Relaxed structures: NiCuSn6

Films of NiCuSn6 were cut with (10-10) or (11-20) faces. Each has the bulk's composition, and bare surfaces. The in-plane lattice was held at the bulk's, and all atoms relaxed.

The (10-10) surface of NiCuSn6 (R-3), 8.9 Å film, relaxed in PBEsol:
40
Lattice="16.2608 0 0 0 6.1876 0 0 0 20.5948" pbc="T T F"
Sn 1.88 6.072 6.603
Sn 12.367 0.684 6.673
Sn 4.588 4.095 6.747
Sn 6.764 1.584 6.816
Sn 10.508 4.351 6.787
Sn 15.208 6.183 7.156
Sn 7.67 4.291 7.944
Sn 14.564 3.07 8.006
Sn 9.587 1.28 8.09
Cu 0.755 1.903 8.126
Ni 5.672 5.91 8.1
Sn 3.792 1.591 8.157
Ni 11.852 2.615 8.225
Sn 1.837 4.277 8.978
Cu 13.44 0.937 9.24
Sn 12.04 4.872 9.365
Sn 4.865 4.262 9.928
Sn 6.922 0.857 9.994
Sn 15.037 5.293 10.133
Ni 0 3.094 10.297
Cu 8.13 3.094 10.297
Sn 1.224 0.894 10.462
Sn 9.339 5.331 10.601
Sn 11.396 1.926 10.667
Sn 4.221 1.315 11.23
Cu 2.82 5.251 11.355
Sn 14.424 1.91 11.617
Ni 4.409 3.572 12.37
Sn 12.469 4.597 12.438
Ni 10.589 0.278 12.495
Cu 15.506 4.285 12.469
Sn 6.674 4.908 12.504
Sn 1.697 3.117 12.589
Sn 8.59 1.896 12.65
Sn 1.053 0.005 13.439
Sn 5.752 1.837 13.808
Sn 11.672 2.093 13.848
Sn 9.496 4.603 13.779
Sn 3.894 5.503 13.922
Sn 14.381 0.116 13.992

The (11-20) surface of NiCuSn6 (R-3), 9.3 Å film, relaxed in PBEsol:
24
Lattice="8.9682 -0.0024 0 -0.4281 6.4775 0 0 0 21.6973" pbc="T T F"
Sn 0.583 5.151 6.785
Sn 2.995 1.352 6.893
Cu 0.407 2.317 7.443
Sn 6.991 3.383 7.551
Ni 4.492 3.327 7.759
Sn 4.661 5.824 8.279
Sn 7.982 0.303 8.476
Sn 2.214 3.54 8.857
Sn 2.121 0.026 9.509
Sn 5.102 2.294 9.919
Sn 7.739 4.132 10.361
Ni 0 0 10.849
Cu 4.484 -0.001 10.849
Sn 0.801 2.343 11.336
Sn 3.438 4.181 11.778
Sn 6.419 6.449 12.188
Sn 6.326 2.935 12.84
Sn 0.559 6.172 13.221
Sn 3.879 0.651 13.418
Ni 4.048 3.148 13.939
Sn 1.549 3.092 14.146
Cu 8.133 4.158 14.254
Sn 5.545 5.123 14.804
Sn 7.957 1.325 14.912

The (11-20) surface of NiCuSn6 (R-3), 9.3 Å film, relaxed in r2SCAN:
24
Lattice="9.0335 0.0006 0 -0.429 6.5233 0 0 0 21.6973" pbc="T T F"
Sn 0.489 5.102 6.66
Sn 3.057 1.302 6.861
Cu 0.367 2.193 7.437
Sn 7.05 3.355 7.638
Ni 4.533 3.33 7.756
Sn 4.685 5.847 8.279
Sn 8.031 0.154 8.453
Sn 2.199 3.546 8.691
Sn 1.657 6.438 9.428
Sn 5.094 2.322 9.941
Sn 7.731 4.137 10.509
Ni 0 0 10.849
Cu 4.517 0 10.849
Sn 0.874 2.387 11.188
Sn 3.51 4.202 11.756
Sn 6.947 0.086 12.269
Sn 6.405 2.978 13.007
Sn 0.574 6.37 13.244
Sn 3.919 0.677 13.418
Ni 4.072 3.194 13.941
Sn 1.554 3.169 14.059
Cu 8.238 4.331 14.26
Sn 5.547 5.222 14.837
Sn 8.115 1.421 15.037
